Relaxed structures: MgCdS2

In MgCdS2, every Mg atom was replaced by Be, Zn, Sn or Hg. Each began in the structure of MgCdS2, and the atoms and the lattice relaxed within its symmetry.

HgCdS2 (P4/mmm), unstable to distortion according to a learned potential, relaxed in PBEsol (VASP):
{"group": "P4/mmm", "cell": {"a": 3.847, "c": 5.43}, "sites": [["Cd", "1a", 0, 0, 0], ["Hg", "1d", 0.5, 0.5, 0.5], ["S", "1b", 0, 0, 0.5], ["S", "1c", 0.5, 0.5, 0]]}
